Relaxed structures: GaAs

Shear strain was applied to GaAs between [110] and [001]. The strain is the decrease of the right angle between them, in hundredths of a radian. Only the atoms relaxed in the strained cells.

GaAs (F-43m), relaxed in PBE+D3(BJ) (VASP):
{"group": "F-43m", "cell": {"a": 5.68}, "sites": [["As", "4c", 0.25, 0.25, 0.25], ["Ga", "4a", 0, 0, 0]]}

GaAs (F-43m), +0.75% shear strain between [110] and [001], relaxed in PBE+D3(BJ) (VASP):
{"group": "Cm", "cell": {"a": 6.932, "b": 4.017, "c": 4.017, "beta": 124.98}, "sites": [["As", "2a", 0.25, 0.5, 0.2507], ["Ga", "2a", 0, 0, 0.9993]]}

GaAs (F-43m), +0.75% shear strain between [110] and [001], relaxed in PBE (CP2K):
{"group": "Cm", "cell": {"a": 7.041, "b": 4.08, "c": 4.08, "beta": 124.98}, "sites": [["As", "2a", 0.25, 0.5, 0.2505], ["Ga", "2a", 0, 0, 0.9995]]}

GaAs (F-43m), +1.5% shear strain between [110] and [001], relaxed in PBE+D3(BJ) (VASP):
{"group": "Cm", "cell": {"a": 6.908, "b": 4.017, "c": 4.017, "beta": 124.69}, "sites": [["As", "2a", 0.25, 0.5, 0.2515], ["Ga", "2a", 0, 0, 0.9985]]}

GaAs (F-43m), +1.5% shear strain between [110] and [001], relaxed in PBE (CP2K):
{"group": "Cm", "cell": {"a": 7.016, "b": 4.08, "c": 4.08, "beta": 124.69}, "sites": [["As", "2a", 0.25, 0.5, 0.2511], ["Ga", "2a", 0, 0, 0.9989]]}

GaAs (F-43m), +2.25% shear strain between [110] and [001], relaxed in PBE+D3(BJ) (VASP):
{"group": "Cm", "cell": {"a": 6.883, "b": 4.017, "c": 4.017, "beta": 124.4}, "sites": [["As", "2a", 0.25, 0.5, 0.2522], ["Ga", "2a", 0.0001, 0, 0.9978]]}

GaAs (F-43m), +2.25% shear strain between [110] and [001], relaxed in PBE (CP2K):
{"group": "Cm", "cell": {"a": 6.991, "b": 4.08, "c": 4.08, "beta": 124.4}, "sites": [["As", "2a", 0.2499, 0.5, 0.2517], ["Ga", "2a", 0.0001, 0, 0.9983]]}
